Relaxed structures: YSe

Hydrostatic pressure was applied to YSe. The atoms and the lattice relaxed at each pressure.

YSe (Fm-3m), relaxed in vdW-DF-cx (SIESTA):
{"group": "Fm-3m", "cell": {"a": 5.725}, "sites": [["Se", "4a", 0, 0, 0], ["Y", "4b", 0, 0, 0.5]]}

YSe (Fm-3m), at 1 GPa, relaxed in PW91 (Quantum ESPRESSO):
{"group": "Fm-3m", "cell": {"a": 5.742}, "sites": [["Se", "4a", 0, 0, 0], ["Y", "4b", 0, 0, 0.5]]}

YSe (Fm-3m), at 1 GPa, relaxed in r2SCAN (VASP):
{"group": "Fm-3m", "cell": {"a": 5.737}, "sites": [["Se", "4a", 0, 0, 0], ["Y", "4b", 0, 0, 0.5]]}

YSe (Fm-3m), at 1 GPa, relaxed in vdW-DF-cx (SIESTA):
{"group": "Fm-3m", "cell": {"a": 5.703}, "sites": [["Se", "4a", 0, 0, 0], ["Y", "4b", 0, 0, 0.5]]}

YSe (Fm-3m), at 2 GPa, relaxed in PBEsol (VASP):
{"group": "Fm-3m", "cell": {"a": 5.65}, "sites": [["Se", "4a", 0, 0, 0], ["Y", "4b", 0, 0, 0.5]]}

YSe (Fm-3m), at 2 GPa, relaxed in PW91 (Quantum ESPRESSO):
{"group": "Fm-3m", "cell": {"a": 5.72}, "sites": [["Se", "4a", 0, 0, 0], ["Y", "4b", 0, 0, 0.5]]}

YSe (Fm-3m), at 2 GPa, relaxed in r2SCAN (VASP):
{"group": "Fm-3m", "cell": {"a": 5.717}, "sites": [["Se", "4a", 0, 0, 0], ["Y", "4b", 0, 0, 0.5]]}

YSe (Fm-3m), at 2 GPa, relaxed in vdW-DF-cx (SIESTA):
{"group": "Fm-3m", "cell": {"a": 5.682}, "sites": [["Se", "4a", 0, 0, 0], ["Y", "4b", 0, 0, 0.5]]}

YSe (Fm-3m), at 3 GPa, relaxed in PBEsol (VASP):
{"group": "Fm-3m", "cell": {"a": 5.631}, "sites": [["Se", "4a", 0, 0, 0], ["Y", "4b", 0, 0, 0.5]]}

YSe (Fm-3m), at 3 GPa, relaxed in PW91 (Quantum ESPRESSO):
{"group": "Fm-3m", "cell": {"a": 5.699}, "sites": [["Se", "4a", 0, 0, 0], ["Y", "4b", 0, 0, 0.5]]}

YSe (Fm-3m), at 3 GPa, relaxed in vdW-DF-cx (SIESTA):
{"group": "Fm-3m", "cell": {"a": 5.663}, "sites": [["Se", "4a", 0, 0, 0], ["Y", "4b", 0, 0, 0.5]]}

YSe (Fm-3m), at 4 GPa, relaxed in PBEsol (VASP):
{"group": "Fm-3m", "cell": {"a": 5.613}, "sites": [["Se", "4a", 0, 0, 0], ["Y", "4b", 0, 0, 0.5]]}

YSe (Fm-3m), at 4 GPa, relaxed in PW91 (Quantum ESPRESSO):
{"group": "Fm-3m", "cell": {"a": 5.679}, "sites": [["Se", "4a", 0, 0, 0], ["Y", "4b", 0, 0, 0.5]]}

YSe (Fm-3m), at 4 GPa, relaxed in r2SCAN (VASP):
{"group": "Fm-3m", "cell": {"a": 5.677}, "sites": [["Se", "4a", 0, 0, 0], ["Y", "4b", 0, 0, 0.5]]}

YSe (Fm-3m), at 4 GPa, relaxed in vdW-DF-cx (SIESTA):
{"group": "Fm-3m", "cell": {"a": 5.645}, "sites": [["Se", "4a", 0, 0, 0], ["Y", "4b", 0, 0, 0.5]]}
